Relaxed structures: MoP2

In MoP2, one Mo atom in 12 was replaced by Zr or Ru. All runs used one cell of 36 atoms, in which the atoms and the lattice relaxed.

MoP2 (Cmc21), relaxed in r2SCAN+D3(BJ)-ATM:
{"group": "Cmc2_1", "cell": {"a": 3.149, "b": 11.167, "c": 4.979}, "sites": [["Mo", "4a", 0, 0.4066, 0.0002], ["P", "4a", 0, 0.0693, 0.119], ["P", "4a", 0, 0.201, 0.803]]}

Zr substituting for Mo in MoP2 (Cmc21), 1 in 12, relaxed in r2SCAN:
36
Lattice="-4.8007 -5.6303 -5.0233 -4.8007 -5.6146 5.0055 -4.8007 5.6303 5.0233" pbc="T T T"
P -6.401 -6.405 -3.115
Mo -4.84 -4.581 -2.521
P -8.008 -2.249 -1.524
P -4.794 -2.249 -1.524
P -6.401 -4.852 -0.614
Mo -8 -6.663 0.001
Mo -6.401 -1.073 -0.01
Mo -3.182 -1.044 -0.012
P -8.074 -8.953 0.963
P -9.602 -3.38 0.985
P -6.401 -3.389 0.976
P -3.199 -3.38 0.985
P -8.118 -0.845 1.847
P -4.684 -0.845 1.847
P -9.592 -6.382 1.912
P -6.401 -6.367 1.915
Mo -11.202 -4.566 2.511
Mo -7.997 -4.557 2.512
Mo -4.804 -4.557 2.512
Zr -6.401 0.962 2.46
Mo -3.161 1.05 2.502
P -11.202 -2.247 3.501
P -8.004 -2.224 3.504
P -4.798 -2.224 3.504
P -6.401 3.409 3.506
P -12.777 -4.839 4.441
P -9.626 -4.839 4.441
P -6.401 -4.816 4.403
P -8.074 0.771 4.434
P -4.727 0.771 4.434
Mo -9.602 -1.033 5.024
Mo -6.401 -1.02 5.045
Mo -4.819 4.586 5.011
P -9.529 -3.322 5.986
P -6.401 -3.345 5.983
P -8.011 -0.751 6.936

Zr substituting for Mo in MoP2 (Cmc21), 1 in 12, relaxed in PBEsol:
36
Lattice="-4.7384 -5.599 -4.9721 -4.7384 -5.5851 4.9566 -4.7384 5.599 4.9721" pbc="T T T"
P -6.318 -6.382 -3.087
Mo -4.775 -4.556 -2.503
P -7.903 -2.27 -1.503
P -4.732 -2.27 -1.503
P -6.318 -4.814 -0.608
Mo -7.897 -6.621 -0.006
Mo -6.318 -1.062 -0.012
Mo -3.141 -1.038 -0.023
P -7.967 -8.871 0.966
P -9.479 -3.331 0.981
P -6.318 -3.34 0.974
P -3.157 -3.331 0.981
P -8.012 -0.855 1.834
P -4.623 -0.855 1.834
P -9.467 -6.357 1.895
P -6.318 -6.344 1.895
Zr -6.318 0.95 2.421
Mo -11.056 -4.544 2.482
Mo -7.896 -4.533 2.483
Mo -4.74 -4.533 2.483
Mo -3.122 1.043 2.469
P -11.056 -2.264 3.475
P -7.899 -2.248 3.482
P -4.737 -2.248 3.482
P -6.318 3.349 3.472
P -12.612 -4.801 4.4
P -9.501 -4.801 4.4
P -6.318 -4.782 4.362
P -7.961 0.781 4.382
P -4.675 0.781 4.382
Mo -4.756 4.561 4.95
Mo -9.477 -1.022 4.967
Mo -6.318 -1.011 4.987
P -9.407 -3.272 5.939
P -6.318 -3.297 5.931
P -7.907 -0.758 6.867

Zr substituting for Mo in MoP2 (Cmc21), 1 in 12, relaxed in r2SCAN+D3(BJ)-ATM:
36
Lattice="-4.7803 -5.6135 -5.0034 -4.7803 -5.5984 4.9863 -4.7803 5.6135 5.0034" pbc="T T T"
P -6.374 -6.389 -3.103
Mo -4.819 -4.568 -2.513
P -7.974 -2.248 -1.518
P -4.774 -2.248 -1.518
P -6.374 -4.834 -0.611
Mo -7.966 -6.642 0
Mo -6.374 -1.07 -0.009
Mo -3.169 -1.041 -0.014
P -8.039 -8.921 0.961
P -9.562 -3.364 0.982
P -6.374 -3.374 0.973
P -3.185 -3.364 0.982
P -8.083 -0.847 1.841
P -4.664 -0.847 1.841
P -9.551 -6.366 1.906
P -6.374 -6.352 1.908
Zr -6.374 0.957 2.448
Mo -11.154 -4.553 2.5
Mo -7.964 -4.543 2.502
Mo -4.784 -4.543 2.502
Mo -3.149 1.046 2.491
P -11.154 -2.245 3.488
P -7.969 -2.224 3.492
P -4.779 -2.224 3.492
P -6.374 3.391 3.492
P -12.722 -4.822 4.426
P -9.586 -4.822 4.426
P -6.374 -4.799 4.388
P -8.039 0.773 4.416
P -4.708 0.773 4.416
Mo -9.561 -1.029 5.003
Mo -6.374 -1.016 5.024
Mo -4.798 4.572 4.99
P -9.489 -3.308 5.964
P -6.374 -3.33 5.961
P -7.977 -0.752 6.909

Zr substituting for Mo in MoP2 (Cmc21), 1 in 12, relaxed in HSE06:
36
Lattice="-4.7516 -5.5908 -4.9877 -4.7516 -5.5754 4.9704 -4.7516 5.5908 4.9877" pbc="T T T"
P -6.336 -6.359 -3.096
Mo -4.787 -4.549 -2.508
P -7.926 -2.244 -1.511
P -4.746 -2.244 -1.511
P -6.336 -4.819 -0.612
Mo -7.918 -6.614 -0.002
Mo -6.336 -1.063 -0.007
Mo -3.149 -1.036 -0.015
P -7.991 -8.88 0.963
P -6.336 -3.357 0.969
P -9.505 -3.343 0.981
P -3.166 -3.343 0.981
P -8.045 -0.848 1.833
P -4.626 -0.848 1.833
P -9.491 -6.337 1.899
P -6.336 -6.323 1.899
Zr -6.336 0.943 2.435
Mo -11.087 -4.538 2.492
Mo -7.917 -4.523 2.491
Mo -4.755 -4.523 2.491
Mo -3.132 1.042 2.48
P -11.087 -2.24 3.477
P -7.922 -2.219 3.487
P -4.749 -2.219 3.487
P -6.336 3.372 3.482
P -12.647 -4.805 4.411
P -9.527 -4.805 4.411
P -6.336 -4.782 4.372
P -7.999 0.77 4.404
P -4.672 0.77 4.404
Mo -9.504 -1.023 4.986
Mo -6.336 -1.003 5.006
Mo -4.77 4.555 4.972
P -6.336 -3.31 5.943
P -9.432 -3.29 5.95
P -7.932 -0.746 6.887

Ru substituting for Mo in MoP2 (Cmc21), 1 in 12, relaxed in r2SCAN:
36
Lattice="-4.7313 -5.5858 -5.0001 -4.7313 -5.5918 5.0068 -4.7313 5.5858 5.0001" pbc="T T T"
P -6.308 -6.361 -3.093
Mo -4.714 -4.543 -2.497
P -7.885 -2.244 -1.517
P -4.732 -2.244 -1.517
P -6.308 -4.824 -0.591
Mo -7.88 -6.646 0.006
Mo -3.154 -1.052 -0.001
Mo -6.308 -1.033 0.018
P -7.871 -8.951 1
P -9.469 -3.345 0.982
P -6.308 -3.347 0.986
P -3.148 -3.345 0.982
P -9.456 -6.358 1.914
P -6.308 -6.363 1.91
P -7.907 -0.774 1.899
P -4.709 -0.774 1.899
Mo -11.04 -4.549 2.499
Mo -7.887 -4.537 2.5
Mo -4.73 -4.537 2.5
Mo -3.171 1.043 2.503
Ru -6.308 1.123 2.498
P -11.04 -2.247 3.479
P -7.879 -2.243 3.491
P -4.738 -2.243 3.491
P -6.308 3.342 3.487
P -12.606 -4.822 4.4
P -9.473 -4.822 4.4
P -6.308 -4.816 4.415
P -7.905 0.748 4.418
P -4.712 0.748 4.418
Mo -9.468 -1.061 5.006
Mo -6.308 -1.046 4.996
Mo -4.731 4.534 4.999
P -9.477 -3.366 6
P -6.308 -3.337 5.989
P -7.893 -0.772 6.915

Ru substituting for Mo in MoP2 (Cmc21), 1 in 12, relaxed in PBEsol:
36
Lattice="-4.6746 -5.5577 -4.9552 -4.6746 -5.5621 4.9601 -4.6746 5.5577 4.9552" pbc="T T T"
P -6.233 -6.34 -3.066
Mo -4.663 -4.522 -2.482
P -7.788 -2.261 -1.496
P -4.677 -2.261 -1.496
P -6.233 -4.79 -0.586
Mo -7.786 -6.612 -0.003
Mo -6.233 -1.026 0.01
Mo -3.117 -1.043 -0.008
P -7.778 -8.877 0.994
P -9.356 -3.296 0.981
P -6.233 -3.299 0.982
P -3.11 -3.296 0.981
P -9.343 -6.335 1.893
P -6.233 -6.34 1.892
P -7.807 -0.775 1.885
P -4.658 -0.775 1.885
Mo -10.907 -4.527 2.466
Mo -7.792 -4.515 2.469
Mo -4.674 -4.515 2.469
Mo -3.128 1.036 2.473
Ru -6.233 1.101 2.48
P -10.907 -2.266 3.454
P -7.786 -2.261 3.465
P -4.68 -2.261 3.465
P -6.233 3.299 3.466
P -12.457 -4.787 4.356
P -9.358 -4.787 4.356
P -6.233 -4.781 4.374
P -7.81 0.758 4.379
P -4.656 0.758 4.379
Mo -6.233 -1.035 4.939
Mo -4.674 4.515 4.947
Mo -9.354 -1.054 4.952
P -9.362 -3.32 5.949
P -6.233 -3.29 5.94
P -7.797 -0.777 6.848

Ru substituting for Mo in MoP2 (Cmc21), 1 in 12, relaxed in r2SCAN+D3(BJ)-ATM:
36
Lattice="-4.7126 -5.5701 -4.9821 -4.7126 -5.5744 4.9869 -4.7126 5.5701 4.9821" pbc="T T T"
P -6.283 -6.345 -3.083
Mo -4.696 -4.529 -2.489
P -7.853 -2.242 -1.512
P -4.714 -2.242 -1.512
P -6.283 -4.807 -0.59
Mo -7.849 -6.627 0.003
Mo -6.283 -1.03 0.016
Mo -3.143 -1.048 -0.003
P -7.839 -8.921 0.995
P -9.431 -3.329 0.979
P -6.283 -3.332 0.982
P -3.136 -3.329 0.979
P -9.418 -6.341 1.906
P -6.283 -6.347 1.903
P -7.874 -0.773 1.893
P -4.693 -0.773 1.893
Mo -10.996 -4.535 2.487
Mo -7.855 -4.523 2.49
Mo -4.712 -4.523 2.49
Mo -3.159 1.041 2.493
Ru -6.283 1.114 2.493
P -10.996 -2.245 3.465
P -7.848 -2.241 3.478
P -4.719 -2.241 3.478
P -6.283 3.328 3.476
P -12.556 -4.804 4.382
P -9.436 -4.804 4.382
P -6.283 -4.799 4.399
P -7.874 0.751 4.404
P -4.693 0.751 4.404
Mo -9.431 -1.057 4.985
Mo -6.283 -1.041 4.973
Mo -4.711 4.522 4.98
P -9.441 -3.351 5.977
P -6.283 -3.322 5.965
P -7.861 -0.771 6.888

Ru substituting for Mo in MoP2 (Cmc21), 1 in 12, relaxed in HSE06:
36
Lattice="-4.6935 -5.5435 -4.9573 -4.6935 -5.5509 4.9656 -4.6935 5.5435 4.9573" pbc="T T T"
P -6.258 -6.317 -3.07
Mo -4.675 -4.513 -2.478
P -7.82 -2.238 -1.501
P -4.696 -2.238 -1.501
P -6.258 -4.785 -0.59
Mo -7.817 -6.593 0.005
Mo -6.258 -1.02 0.019
Mo -3.128 -1.039 -0.004
P -7.807 -8.873 0.997
P -9.395 -3.31 0.978
P -6.258 -3.313 0.983
P -3.121 -3.31 0.978
P -9.379 -6.313 1.898
P -6.258 -6.32 1.893
P -7.844 -0.771 1.881
P -4.672 -0.771 1.881
Mo -10.952 -4.521 2.476
Mo -7.825 -4.508 2.479
Mo -4.691 -4.508 2.479
Mo -3.147 1.03 2.48
Ru -6.258 1.103 2.472
P -10.952 -2.241 3.454
P -7.815 -2.236 3.466
P -4.701 -2.236 3.466
P -6.258 3.304 3.461
P -12.504 -4.783 4.363
P -9.399 -4.783 4.363
P -6.258 -4.776 4.379
P -7.842 0.744 4.377
P -4.674 0.744 4.377
Mo -9.393 -1.049 4.963
Mo -6.258 -1.033 4.952
Mo -4.694 4.505 4.953
P -6.258 -3.301 5.944
P -9.403 -3.33 5.954
P -7.83 -0.77 6.855
